Monoclinic Sr4Cd3AgIn4 from first principles

This crystal was modelled from SrAgIn (Imm2) by replacing 75% of the Ag by Cd in an ordered pattern.

Method
The DFT code relaxed the cell in r2SCAN, with the DFT code's soft PAW datasets, plane waves to 500 eV, Gaussian smearing of 0.1 eV. A copy was also relaxed with PBEsol and the machine-learned potential SevenNet-0.

Computing times, on virtual CPUs of a shared AMD EPYC server
Method | k-points | One run
r2SCAN | 6×4×4 | 4 min on 1 CPU
PBEsol | 6×4×4 | 2.9 min on 1 CPU
SevenNet-0 | n/a | under 1 s on 1 CPU
One run is the wall time to compute the 12-atom cell from scratch, at fixed geometry with those k-points, plus any analysis of its bands, orbitals and charges, which differs between methods.

The density of states is a broadened average over interpolated bands, and can be 20% or more from the value at the Fermi level itself.

Structure
Monoclinic, Pm (No. 6), with a = 7.983 Å, b = 5.009 Å, c = 8.659 Å, β = 90.5°
Sr 1a (0.001, 0, 0.987), 1b (0.497, 1/2, 0.492), 1b (0.006, 1/2, 0.418), 1a (0.494, 0, 0.908)
Cd 1a (0.793, 0, 0.615), 1b (0.290, 1/2, 0.113), 1b (0.710, 1/2, 0.114)
Ag 1a (0.213, 0, 0.614)
In 1a (0.696, 0, 0.284), 1b (0.192, 1/2, 0.779), 1a (0.305, 0, 0.289), 1b (0.803, 1/2, 0.786)

Stability
At 0 K, r2SCAN finds no imaginary vibration at the zone centre. Its r2SCAN energy of mixing from SrAgIn and SrCdIn in the Imm2 structure is −4 meV/atom.

Properties
Formation energy (eV/atom): r2SCAN gives −0.512, PBEsol gives −0.442, SevenNet-0 gives −0.442
Volume per atom (Å³): r2SCAN gives 28.85, PBEsol gives 27.72, SevenNet-0 gives 29.55
Bulk modulus (GPa): PBEsol gives 42, SevenNet-0 gives 33
Density of states within 0.4 eV of E_F (states/eV per atom): r2SCAN gives 0.38, PBEsol gives 0.46
Shear modulus (GPa): PBEsol gives 24, SevenNet-0 gives 11
Debye temperature from elasticity (K): PBEsol gives 216, SevenNet-0 gives 148

It has no band gap in r2SCAN.